Computed properties of Co8SnGe (C2/m)

Co8SnGe was built from Pd4Si (Cmmm) by replacing Si by Sn, then replacing 50% of the Sn by Ge in an ordered pattern, then replacing Pd by Co.

Our DFT code relaxed the cell in r2SCAN, with our DFT code's soft PAW datasets, plane waves to 500 eV, Gaussian smearing of 0.1 eV. That geometry also served for PBEsol+SOC (VASP). A copy was also relaxed with PBEsol (our DFT code).

Computing times, on virtual CPUs of a shared AMD EPYC server
Method | k-points | One run
r2SCAN (our DFT code) | 6×6×6 | 94 s on 2 CPUs
PBEsol (our DFT code) | 6×6×6 | 1.8 min on 1 CPU
PBEsol+SOC (VASP) | 6×6×6 | not given
r2SCAN (our DFT code, second run) | 6×6×6 | 58 s on 2 CPUs
PBEsol+DMFT (w2dynamics) | 8×8×6 | not given
One run is the wall time to compute the 10-atom cell from scratch, at fixed geometry with those k-points, plus any analysis of its bands, orbitals and charges, which differs between methods. DMFT's k-points and times are for primitive cells, which can have fewer atoms, and one run covers its bands and all the iterations of its loop.

The cell's proportions changed by 23% as it relaxed. r2SCAN tends to overstate a metal's moments. Bulk Co8SnGe was computed with parallel spins. At its relaxed geometry under PBEsol, the lower of two antiparallel starts ends about 15 meV per magnetic atom higher, and no other order was tried. That test may not hold for r2SCAN, which finds much larger moments.

Monoclinic, C2/m (No. 12), with a = 7.069 Å, b = 6.971 Å, c = 5.728 Å, β = 107.8°
Ge 2a (0, 0, 0)
Sn 2b (0, 1/2, 0)
Co 4i (0.160, 0, 0.660), 4i (0.334, 0, 0.352), 8j (0.088, 0.245, 0.352)

Property | Method and value
Formation energy (eV/atom) | r2SCAN gives 0.227, PBEsol gives 0.169
Spin moment per atom (μB) | r2SCAN gives 1.31, PBEsol gives 0.95, PBEsol+SOC gives 1.04
Volume per atom (Å³) | r2SCAN gives 13.44, PBEsol gives 12.73
Bulk modulus (GPa) | PBEsol gives 162

It has no band gap in r2SCAN, and the states at the Fermi level are mainly Co d. The hybrid HSE03 in our DFT code has no result, as its relaxation didn't settle in 14 steps. The hybrid HSE06 in our DFT code has no result, as its relaxation didn't settle in 14 steps. Dynamical mean-field theory (PBEsol+DMFT in w2dynamics; U = 7.3 eV and J = 0.88 eV on Co d) describes the paramagnet at 600 K. Such results depend on U and J. The paramagnet is a Fermi liquid. It has a mass enhancement of 2.1 and no large unscreened d moment.

At 0 K, r2SCAN finds no imaginary vibration at the zone centre. In r2SCAN it is unstable against its elements.